Orthorhombic OsSeTe from first principles

OsSeTe was modelled from RuSeTe (Pmn21; itself made from RuTe2 by substitution) by replacing Ru by Os.

How was it computed?
Structure relaxed by PBE in the program VASP. Also run on that structure: the hybrid HSE06@PBE (GPAW). Relaxed separately: the machine-learned potential PET-MAD-S 1.6.

Computing times, on virtual CPUs of a shared server
Method | k-points | One run
PBE (VASP) | 10×8×6 | not given
HSE06@PBE (GPAW) | 6×4×4 | 5.3 min on 4 CPUs
PET-MAD-S 1.6 | n/a | under 1 s on 1 CPU
One run is the wall time to compute the 6-atom cell from scratch, at fixed geometry with those k-points, plus any analysis of its bands, orbitals and charges, which differs between methods.

The HSE06@PBE k-mesh misses a band edge, which was reached by a step of 0.27 eV along the PBE bands. Spin-orbit coupling is left out of the properties listed below, though the crystal holds Os and Te. In PBE, the conduction edge lies off the points of symmetry and was only roughly located, which at times puts the electron mass 10% or more off. In PBE, the valence edge lies off the points of symmetry and was only roughly located, which at times puts the hole mass 10% or more off.

Where are the atoms?
The crystal is orthorhombic (Pmn21). Its primitive cell in fractional coordinates:
a, b, c = 3.98, 5.124, 6.254 Å; α, β, γ = 90°, 90°, 90°
Se 0 0.968 0.3689
Se 0.5 0.032 0.8689
Os 0 0.7615 0.001
Os 0.5 0.2385 0.501
Te 0 0.5291 0.6301
Te 0.5 0.4709 0.1301

What is known of its stability?
At 0 K, PET-MAD-S 1.6 finds no imaginary vibration in a supercell of 48 atoms.

What does the calculation predict?
Band gap (eV): PBE gives 0.66, HSE06@PBE gives 1.18
Formation energy (eV/atom): PBE gives −0.101, PET-MAD-S 1.6 gives −0.175
Volume per atom (Å³): PBE gives 21.26, PET-MAD-S 1.6 gives 21.02
Bulk modulus (GPa): PET-MAD-S 1.6 gives 127
Harmonic-mean electron mass (m_e): PBE gives 0.429
Harmonic-mean hole mass (m_e): PBE gives 0.83

In PBE the gap is indirect; the valence edge is mainly Os d, Se p and Te p; the conduction edge is mainly Te p, Se p and Os d.